Relaxed structures: TiWO5

A uniaxial stress strained TiWO5 along [010]. Positive strain is tensile. Indices refer to the conventional cell of the ordered crystal (Amm2). The atoms and the rest of the lattice relaxed, so that the only stress is the imposed one.

TiWO5 (Amm2), -1.6% uniaxial strain along [010], relaxed in LDA (VASP):
{"group": "Amm2", "cell": {"a": 3.745, "b": 3.72, "c": 12.67}, "sites": [["O", "2a", 0, 0, 0.1752], ["O", "2a", 0, 0, 0.5063], ["O", "2a", 0, 0, 0.8075], ["O", "2b", 0.5, 0, 0.3547], ["O", "2b", 0.5, 0, 0.6526], ["Ti", "2a", 0, 0, 0.3551], ["W", "2a", 0, 0, 0.6486]]}

TiWO5 (Amm2), -0.8% uniaxial strain along [010], relaxed in LDA (VASP):
{"group": "Amm2", "cell": {"a": 3.744, "b": 3.75, "c": 12.61}, "sites": [["O", "2a", 0, 0, 0.0064], ["O", "2a", 0, 0, 0.3084], ["O", "2a", 0, 0, 0.6743], ["O", "2b", 0.5, 0, 0.1534], ["O", "2b", 0.5, 0, 0.8529], ["Ti", "2a", 0, 0, 0.855], ["W", "2a", 0, 0, 0.1497]]}

TiWO5 (Amm2), +0.8% uniaxial strain along [010], relaxed in LDA (VASP):
{"group": "Amm2", "cell": {"a": 3.741, "b": 3.81, "c": 12.503}, "sites": [["O", "2a", 0, 0, 0.0064], ["O", "2a", 0, 0, 0.3101], ["O", "2a", 0, 0, 0.6729], ["O", "2b", 0.5, 0, 0.1547], ["O", "2b", 0.5, 0, 0.85], ["Ti", "2a", 0, 0, 0.8545], ["W", "2a", 0, 0, 0.1514]]}

TiWO5 (Amm2), +1.6% uniaxial strain along [010], relaxed in LDA (VASP):
{"group": "Amm2", "cell": {"a": 3.739, "b": 3.841, "c": 12.455}, "sites": [["O", "2a", 0, 0, 0.0064], ["O", "2a", 0, 0, 0.3108], ["O", "2a", 0, 0, 0.6725], ["O", "2b", 0.5, 0, 0.1552], ["O", "2b", 0.5, 0, 0.8489], ["Ti", "2a", 0, 0, 0.8541], ["W", "2a", 0, 0, 0.1521]]}

TiWO5 (Amm2), +1.6% uniaxial strain along [010], other dimensions held, relaxed in LDA (VASP):
{"group": "Amm2", "cell": {"a": 3.742, "b": 3.841, "c": 12.553}, "sites": [["O", "2a", 0, 0, 0.0068], ["O", "2a", 0, 0, 0.3096], ["O", "2a", 0, 0, 0.6725], ["O", "2b", 0.5, 0, 0.1549], ["O", "2b", 0.5, 0, 0.8499], ["Ti", "2a", 0, 0, 0.8546], ["W", "2a", 0, 0, 0.1517]]}
